Relaxed structures: ZrNbCN

One point defect at a time was put into ZrNbCN: Zr vacancy (next to 2 C and 4 N); Zr vacancy (next to 4 C and 2 N); Nb vacancy (next to 4 C and 2 N). The perfect cell has 32 atoms. Its lattice was held, and the atoms relaxed.

A neutral Zr vacancy (next to 2 C and 4 N) in ZrNbCN (Pmm2), 32-atom cell, relaxed in r2SCAN:
{"group": "Fmm2", "cell": {"a": 9.084, "b": 12.851, "c": 12.862}, "sites": [["C", "8b", 0.25, 0.25, 0.2528], ["C", "8b", 0.25, 0.25, 0.4969], ["C", "8d", 0.2479, 0, 0.2561], ["C", "8d", 0.2484, 0, 0.497], ["N", "8c", 0, 0.1239, 0.1238], ["N", "8c", 0, 0.1249, 0.8775], ["N", "8c", 0, 0.1269, 0.3772], ["N", "8c", 0, 0.1297, 0.618], ["Nb", "4a", 0, 0, 0.4998], ["Nb", "4a", 0, 0, 0.9937], ["Nb", "8c", 0, 0.244, 0.4946], ["Nb", "16e", 0.2334, 0.1223, 0.8754], ["Zr", "4a", 0, 0, 0.2594], ["Zr", "8c", 0, 0.2461, 0.7512], ["Zr", "16e", 0.2463, 0.1235, 0.6257]]}

A neutral Zr vacancy (next to 2 C and 4 N) in ZrNbCN (Pmm2), 32-atom cell, relaxed in PBEsol:
{"group": "Fmm2", "cell": {"a": 9.021, "b": 12.747, "c": 12.757}, "sites": [["C", "8b", 0.25, 0.25, 0.2533], ["C", "8b", 0.25, 0.25, 0.4969], ["C", "8d", 0.2489, 0, 0.497], ["C", "8d", 0.249, 0, 0.256], ["N", "8c", 0, 0.1238, 0.8771], ["N", "8c", 0, 0.1243, 0.1233], ["N", "8c", 0, 0.1263, 0.3775], ["N", "8c", 0, 0.1281, 0.6182], ["Nb", "4a", 0, 0, 0.5009], ["Nb", "4a", 0, 0, 0.9941], ["Nb", "8c", 0, 0.2465, 0.4958], ["Nb", "16e", 0.2369, 0.1228, 0.8752], ["Zr", "4a", 0, 0, 0.257], ["Zr", "8c", 0, 0.2457, 0.7515], ["Zr", "16e", 0.2463, 0.1238, 0.6254]]}

A neutral Zr vacancy (next to 4 C and 2 N) in ZrNbCN (Pmm2), 32-atom cell, relaxed in r2SCAN:
{"group": "Fmm2", "cell": {"a": 9.084, "b": 12.851, "c": 12.862}, "sites": [["C", "8c", 0, 0.1255, 0.3713], ["C", "8c", 0, 0.1255, 0.8718], ["C", "8c", 0, 0.1267, 0.1282], ["C", "8c", 0, 0.1294, 0.6345], ["N", "8b", 0.25, 0.25, 0.2526], ["N", "8b", 0.25, 0.25, 0.4984], ["N", "8d", 0.2474, 0, 0.0007], ["N", "8d", 0.2496, 0, 0.2475], ["Nb", "4a", 0, 0, 0.2567], ["Nb", "4a", 0, 0, 0.7495], ["Nb", "8c", 0, 0.2486, 0.7502], ["Nb", "16e", 0.2424, 0.1136, 0.3748], ["Zr", "4a", 0, 0, 0.9981], ["Zr", "8c", 0, 0.247, 0.4973], ["Zr", "16e", 0.2465, 0.1217, 0.6231]]}

A neutral Zr vacancy (next to 4 C and 2 N) in ZrNbCN (Pmm2), 32-atom cell, relaxed in PBEsol:
{"group": "Fmm2", "cell": {"a": 9.021, "b": 12.747, "c": 12.757}, "sites": [["C", "8c", 0, 0.1245, 0.372], ["C", "8c", 0, 0.1256, 0.8718], ["C", "8c", 0, 0.1262, 0.1285], ["C", "8c", 0, 0.1283, 0.6336], ["N", "8b", 0.25, 0.25, 0.2526], ["N", "8b", 0.25, 0.25, 0.4975], ["N", "8d", 0.2488, 0, 0.9979], ["N", "8d", 0.2498, 0, 0.2504], ["Nb", "4a", 0, 0, 0.2556], ["Nb", "4a", 0, 0, 0.7488], ["Nb", "8c", 0, 0.2494, 0.7506], ["Nb", "16e", 0.2438, 0.118, 0.3751], ["Zr", "4a", 0, 0, 0.9978], ["Zr", "8c", 0, 0.2471, 0.4982], ["Zr", "16e", 0.2467, 0.1216, 0.6231]]}

A neutral Nb vacancy (next to 4 C and 2 N) in ZrNbCN (Pmm2), 32-atom cell, relaxed in r2SCAN:
{"group": "Fmm2", "cell": {"a": 9.084, "b": 12.851, "c": 12.862}, "sites": [["C", "8c", 0, 0.124, 0.8711], ["C", "8c", 0, 0.1248, 0.629], ["C", "8c", 0, 0.1264, 0.3726], ["C", "8c", 0, 0.1312, 0.1242], ["N", "8b", 0.25, 0.25, 0.2527], ["N", "8b", 0.25, 0.25, 0.4976], ["N", "8d", 0.2454, 0, 0.7512], ["N", "8d", 0.2497, 0, 0.9994], ["Nb", "4a", 0, 0, 0.7539], ["Nb", "8c", 0, 0.2443, 0.2505], ["Nb", "16e", 0.2428, 0.1193, 0.3697], ["Zr", "4a", 0, 0, 0.0015], ["Zr", "4a", 0, 0, 0.4957], ["Zr", "8c", 0, 0.2499, 0.9986], ["Zr", "16e", 0.2472, 0.1223, 0.1313]]}

A neutral Nb vacancy (next to 4 C and 2 N) in ZrNbCN (Pmm2), 32-atom cell, relaxed in PBEsol:
{"group": "Fmm2", "cell": {"a": 9.021, "b": 12.747, "c": 12.757}, "sites": [["C", "8c", 0, 0.1243, 0.8712], ["C", "8c", 0, 0.1246, 0.629], ["C", "8c", 0, 0.1259, 0.3718], ["C", "8c", 0, 0.1304, 0.1251], ["N", "8b", 0.25, 0.25, 0.2529], ["N", "8b", 0.25, 0.25, 0.4973], ["N", "8d", 0.2464, 0, 0.7524], ["N", "8d", 0.2498, 0, 0.9986], ["Nb", "4a", 0, 0, 0.7531], ["Nb", "8c", 0, 0.2456, 0.2503], ["Nb", "16e", 0.245, 0.1207, 0.3704], ["Zr", "4a", 0, 0, 0.0012], ["Zr", "4a", 0, 0, 0.496], ["Zr", "8c", 0, 0.2498, 0.4986], ["Zr", "16e", 0.2473, 0.1225, 0.1307]]}
